Computed properties of Ba3SrSi8 (R32)

The starting structure is that of BaSi2 (P4_332), with 1/4 of the Ba replaced by Sr in one ordered arrangement.

We optimised the atoms and lattice with plane-wave PBEsol in VASP, keeping the symmetry. We then ran r2SCAN (VASP) on the result. For comparison we relaxed it with the machine-learned potential PET-OMat-S.

Computing times, on virtual CPUs of a shared server
Method | k-points | One run
PBEsol (VASP) | 4×4×4 | 3.4 min on 1 CPU
r2SCAN (VASP) | 4×4×4 | 8.4 min on 1 CPU
PET-OMat-S | n/a | under 1 s on 1 CPU
One run is the wall time to compute the 12-atom cell from scratch, at fixed geometry with those k-points, plus any analysis of its bands, orbitals and charges, which differs between methods.

The crystal is trigonal (R32). Its primitive cell in fractional coordinates:
a, b, c = 6.62, 6.62, 6.62 Å; α, β, γ = 89.74°, 89.74°, 89.74°
Si 0.7029 0.0478 0.5441
Si 0.9522 0.2971 0.4559
Si 0.4559 0.9522 0.2971
Si 0.7886 0.7886 0.7886
Si 0.2971 0.4559 0.9522
Si 0.5441 0.7029 0.0478
Si 0.2114 0.2114 0.2114
Si 0.0478 0.5441 0.7029
Sr 0.5 0.5 0.5
Ba 0.751 0.249 0
Ba 0.249 0 0.751
Ba 0 0.751 0.249

At 0 K, PET-OMat-S finds no imaginary vibration at the zone centre.

Band gap (eV): PBEsol gives 0.00, r2SCAN gives 0.10
Formation energy (eV/atom): PBEsol gives −0.429, PET-OMat-S gives −0.312
Volume per atom (Å³): PBEsol gives 24.17, PET-OMat-S gives 25.33
Bulk modulus (GPa): PET-OMat-S gives 51

It has no band gap in PBEsol.